Trigonal ZnScS2 from first principles

This crystal was modelled from MgScS2 (R-3m) by replacing Mg by Zn.

How was it computed?
Our DFT code relaxed the cell in r2SCAN, with our DFT code's soft PAW datasets, plane waves to 500 eV, Gaussian smearing of 0.1 eV. A copy was also relaxed with the hybrid HSE06 (our DFT code).

Computing times, on virtual CPUs of a shared AMD EPYC server
Method | k-points | One run
r2SCAN (our DFT code) | 12×12×12 | 35 s on 1 CPU
SCAN (GPAW) | 12×12×12 | not given
HISS (our DFT code) | 10×10×10 | 60 s on 6 CPUs
HSE06 (our DFT code) | 10×10×10 | 28 s on 6 CPUs
One run is the wall time to compute the 4-atom cell from scratch, at fixed geometry with those k-points, plus any analysis of its bands, orbitals and charges, which differs between methods.

The formation energy's elemental references include the S8 molecule. The plasma energy is the unscreened one, from the bands' slopes on the Fermi surface, which was sampled on a fine grid of its own, and not on the k-mesh. It is not the plasmon's energy, which is shifted by transitions between bands. Among metals that have been measured, Drude fits to optical data mostly come within 10% of such values for simple and noble metals. They are up to about 40% lower for transition metals and their compounds, and lower still for strongly correlated ones. The mean over directions is a root mean square. The resistivity is only the part that phonons cause in a perfect, ordered crystal, by the Boltzmann equation with harmonic phonons and no thermal expansion. In tests, half of 74 compounds measured 1.1 to 2 times r2SCAN's value, or 1.2 to 2.1 times PBEsol's, in part from their defects. A quarter measured more, carbides often several times as much, and a few about a third less than was computed. The mean over directions is the inverse of the mean conductivity, and is near a polycrystal's value. HSE06 tends to make a metal's bands too wide and its moments too large, so a GGA is often nearer to measurement.

Where are the atoms?
The crystal is trigonal (R-3m). Its primitive cell in POSCAR format:
ZnScS2
1.0
1.7914 3.1029 0
-1.7914 3.1029 0
0 -2.0686 6.309
Zn S Sc
1 2 1
Direct
0 0 0
0.251 0.251 0.7531
0.749 0.749 0.2469
0.5 0.5 0.5

What does the calculation predict?
Property | Method and value
Formation energy (eV/atom) | r2SCAN gives −1.347, HSE06 gives −1.272
Volume per atom (Å³) | r2SCAN gives 17.53, HSE06 gives 17.59
Resistivity from phonons at 300 K (mean over directions), in μΩ cm | r2SCAN gives 69.4
Drude plasma energy (mean over directions), in eV | r2SCAN gives 2.98

It has no band gap in r2SCAN, and the states at the Fermi level are mainly Sc d. It has none in HISS or HSE06 either.

What is known of its stability?
At 0 K, r2SCAN finds no imaginary vibration in a supercell of 256 atoms, though the machine-learned potential PET-OMAD-S finds it unstable, with imaginary vibration in a supercell of 32 atoms (down to 37i cm⁻¹).